Relaxed structures: HfZr4N5

The amount of Sn in HfZr4N5 was varied, by putting it in place of one Zr atom (site 1 of 2) in cells of 30 and 10 atoms. In each cell the atoms and the lattice relaxed.

Sn substituting for Zr (site 1 of 2) in HfZr4N5 (R-3m), 8.33% Sn, relaxed in PBEsol (VASP):
30
Lattice="-4.8281 -2.7875 0.0008 4.8281 -2.7874 -0.0004 1.6077 0.9282 13.1887" pbc="T T T"
Sn -3.219 -1.859 1.308
Zr 0 -1.859 1.337
Zr 3.218 -1.858 1.337
N 0.024 -3.732 2.658
N -1.636 -0.944 2.66
N 1.608 -0.9 2.658
Zr -1.631 -2.778 4.01
Zr 1.606 -2.811 4.009
Zr 0.022 0.013 4.01
N 0 -1.86 5.349
N 3.217 -1.857 5.348
N -3.22 -1.859 5.364
Hf -0.004 -3.715 6.593
Hf -1.608 -0.928 6.589
Hf 1.609 -0.934 6.593
N -1.61 -2.786 7.858
N 1.61 -2.789 7.858
N -0.002 -0.001 7.858
Zr -3.224 -1.861 9.233
Zr 0.004 -1.862 9.228
Zr 3.218 -1.852 9.227
N -0.001 -3.716 10.533
N -1.611 -0.93 10.514
N 1.609 -0.931 10.533
Zr -1.608 -2.773 11.814
Zr 1.623 -2.793 11.813
Zr -0.018 -0.01 11.811
N -3.21 -1.853 13.171
N -0.012 -1.853 13.173
N 3.218 -1.871 13.172

Sn substituting for Zr (site 1 of 2) in HfZr4N5 (R-3m), 8.33% Sn, relaxed in r2SCAN (VASP):
30
Lattice="-4.8575 -2.8045 0.0006 4.8573 -2.8041 -0.0003 1.6178 0.9341 13.2772" pbc="T T T"
Sn -3.239 -1.87 1.307
Zr 0 -1.87 1.354
Zr 3.238 -1.869 1.354
N 0.039 -3.762 2.659
N -1.66 -0.958 2.661
N 1.619 -0.889 2.659
Zr -1.645 -2.793 4.036
Zr 1.616 -2.833 4.036
Zr 0.027 0.016 4.037
N -3.239 -1.87 5.414
N 0 -1.872 5.399
N 3.237 -1.868 5.398
Hf -0.004 -3.738 6.633
Hf -1.619 -0.934 6.629
Hf 1.619 -0.939 6.632
N -1.619 -2.803 7.899
N 1.62 -2.805 7.899
N -0.003 -0.002 7.899
Zr -3.243 -1.872 9.303
Zr 0.005 -1.874 9.296
Zr 3.237 -1.863 9.296
N -0.001 -3.738 10.607
N -1.62 -0.936 10.589
N 1.62 -0.937 10.607
Zr -1.617 -2.79 11.889
Zr 1.632 -2.81 11.888
Zr -0.019 -0.011 11.885
N -3.219 -1.859 13.271
N -0.021 -1.859 13.273
N 3.237 -1.893 13.273

Sn substituting for Zr (site 1 of 2) in HfZr4N5 (R-3m), 25% Sn, relaxed in PBEsol (VASP):
10
Lattice="-3.2373 0.0029 -0.1788 -1.6161 -2.805 -0.1788 0.8142 -1.4018 14.6972" pbc="T T T"
Sn -0.989 -0.553 1.371
N -1.122 -0.629 3.787
Zr -1.173 -2.53 4.664
N -2.873 -1.64 6.062
Hf -1.326 -0.747 7.46
N -1.391 -2.657 8.61
Zr -3.084 -1.762 9.873
N -3.156 -3.676 11.145
Zr -1.615 -2.786 12.663
N -0.052 -1.883 13.762
